Crystal record: FePd2Al3 (P-3m1)

FePd2Al3 was modelled from FeAl (Pm-3m) by replacing 66.7% of the Fe by Pd in an ordered pattern.

The geometry is from r2SCAN (our DFT code, 500 eV cutoff) under symmetry constraints. Values from the hybrid HSE06 (our DFT code) and PBEsol (our DFT code) follow a separate relaxation.

Computing times, on virtual CPUs of a shared Intel Xeon server
Method | k-points | One run
r2SCAN (our DFT code) | 11×11×8 | 2.3 min on 1 CPU
PBEsol (our DFT code) | 11×11×8 | 90 s on 1 CPU
r2SCAN+SOC (VASP) | 11×11×8 | not given
HSE06 (our DFT code) | 9×9×7 | 87 s on 8 CPUs
HISS (our DFT code) | 9×9×7 | 95 s on 8 CPUs
PBEsol+DMFT (w2dynamics) | 14×14×10 | not given
One run is the wall time to compute the 6-atom cell from scratch, at fixed geometry with those k-points, plus any analysis of its bands, orbitals and charges, which differs between methods. DMFT's k-points and times are for primitive cells, which can have fewer atoms, and one run covers its bands and all the iterations of its loop.

r2SCAN tends to overstate a metal's moments. HSE06 tends to make a metal's bands too wide and its moments too large, so a GGA is often nearer to measurement. Bulk FePd2Al3 was computed with parallel spins. At its relaxed geometry under PBEsol, the lower of two antiparallel starts ends about 20 meV per magnetic atom lower, so the moment, gap and stability given are not the ground state's. That test may not hold for r2SCAN, which finds much larger moments.

Property | Method and value
Formation energy (eV/atom) | r2SCAN gives −0.654, PBEsol gives −0.675
Spin moment per atom (μB) | r2SCAN gives 0.30, HSE06 gives 0.45, PBEsol gives 0.20
Volume per atom (Å³) | r2SCAN gives 13.59, PBEsol gives 13.29
Bulk modulus (GPa) | PBEsol gives 161

It has no band gap in r2SCAN, and the states at the Fermi level are mainly Fe d and Al p. It has none in HSE06 or HISS either. RPA@PBEsol in the program VASP has no result, as its orbitals don't keep the cell's spin state. The force field EAM has no result, as it relaxes the crystal to another structure. Dynamical mean-field theory (PBEsol+DMFT in w2dynamics; U = 6.6 eV and J = 0.82 eV on Fe d) describes the paramagnet at 600 K. Such results depend on U and J. The paramagnet is a metal whose quasiparticles are damped, so its mass enhancement is rough. It has a mass enhancement of 3.0 and unscreened d moments of up to 1.2 μB.

At 0 K, r2SCAN finds no imaginary vibration at the zone centre, though HSE06 finds it unstable against strain. Its r2SCAN energy of mixing from FeAl and PdAl in the Pm-3m structure is −17 meV/atom.

The crystal is trigonal, P-3m1 (No. 164), with a = 4.253 Å, c = 5.207 Å. Its sites are Al 1b (0, 0, 1/2), 2d (1/3, 2/3, 0.155); Pd 2d (2/3, 1/3, 0.336); Fe 1a (0, 0, 0).